Crystal record: AlSiGeTaO8 (I-4m2)

This crystal was built from ScSi2TaO8 (I-4m2; itself made from ZrSiO4 by substitution) by replacing Sc by Al, then replacing 50% of the Si by Ge in an ordered pattern.

Method
We optimised the atoms and lattice with plane-wave LDA in VASP, keeping the symmetry. We then ran the hybrid HSE06@PBE (GPAW) on the result. For comparison we relaxed it with the machine-learned potential SevenNet-0.

Computing times, on virtual CPUs of a shared server
Method | k-points | One run
LDA (VASP) | 6×6×6 | not given
r2SCAN (GPAW) | 6×6×6 | 5.2 min on 6 CPUs
HSE06@PBE (GPAW) | 3×3×3 | 1.9 min on 2 CPUs
SevenNet-0 | n/a | under 1 s on 1 CPU
One run is the wall time to compute the 12-atom cell from scratch, at fixed geometry with those k-points, plus any analysis of its bands, orbitals and charges, which differs between methods.

A machine-learned potential finds that this structure, once disturbed, distorts and gains at least 8 meV per atom. The HSE06@PBE k-mesh misses a band edge, which was reached by a step of 0.17 eV along the LDA bands.

Structure
The crystal is tetragonal (I-4m2). Its primitive cell in extended XYZ format, in Å:
12
Lattice="-3.114 -3.114 3.0592 3.114 3.114 3.0592 -3.114 3.114 -3.0592" pbc="T T T"
O -3.114 1.874 -1.237
O -1.916 0 0.451
O -4.312 0 0.451
O 0 1.24 1.822
O -1.24 0 4.297
O -3.114 1.198 2.608
O -3.114 -1.198 2.608
O -1.874 3.114 1.237
Ge 0 0 3.059
Si -3.114 0 1.53
Al 0 3.114 1.53
Ta 0 0 0

Properties
Band gap (eV): LDA gives 3.73, HSE06@PBE gives 5.83
Formation energy (eV/atom): LDA gives −2.871, SevenNet-0 gives −2.445
Volume per atom (Å³): LDA gives 9.89, SevenNet-0 gives 10.34
Harmonic-mean electron mass (m_e): LDA gives 0.923
Long-wavelength refractive index: LDA gives 2.07

In LDA the gap is indirect; the valence edge is mainly O p; the conduction edge is mainly Ta d.

Stability
At 0 K, LDA finds it unstable, with imaginary vibration at the zone centre (down to 124i cm⁻¹).